Orthorhombic WTa5C6 from first principles

WTa5C6 was modelled from WMo5C6 (Amm2; itself made from MoC by substitution) by replacing Mo by Ta.

Structure relaxed by PBEsol in the program VASP. Relaxed separately: the machine-learned potential PET-OMat-S.

Computing times, on virtual CPUs of a shared server
Method | k-points | One run
PBEsol (VASP) | 10×5×10 | not given
r2SCAN (GPAW) | 10×5×10 | 17 min on 8 CPUs
PET-OMat-S | n/a | under 1 s on 1 CPU
One run is the wall time to compute the 12-atom cell from scratch, at fixed geometry with those k-points, plus any analysis of its bands, orbitals and charges, which differs between methods.

The density of states is a broadened average over interpolated bands, and can be 20% or more from the value at the Fermi level itself. The formation energy's elemental references include diamond-cubic C.

data_WTa5C6
_symmetry_space_group_name_H-M 'Amm2'
_symmetry_Int_Tables_number 38
_cell_length_a 5.718
_cell_length_b 3.001
_cell_length_c 15.608
_cell_angle_alpha 90
_cell_angle_beta 90
_cell_angle_gamma 90
loop_
_atom_site_label
_atom_site_fract_x
_atom_site_fract_y
_atom_site_fract_z
C1 0.2503 0 0.5575
C2 0.2572 0 0.22
C3 0.2519 0 0.8892
Ta1 0 0 0.9992
Ta2 0.5 0 0.0027
Ta3 0 0 0.6668
Ta4 0 0 0.3342
Ta5 0.5 0 0.3305
W1 0.5 0 0.6664

Property | PBEsol | PET-OMat-S
Formation energy (eV/atom) | −0.242 | −0.235
Volume per atom (Å³) | 11.16 | 11.42
Bulk modulus (GPa) | n/a | 289
Density of states within 0.4 eV of E_F (states/eV per atom) | 0.64 | n/a

It has no band gap in PBEsol, and the states at the Fermi level are mainly Ta d.

At 0 K, PET-OMat-S finds no imaginary vibration in a supercell of 24 atoms.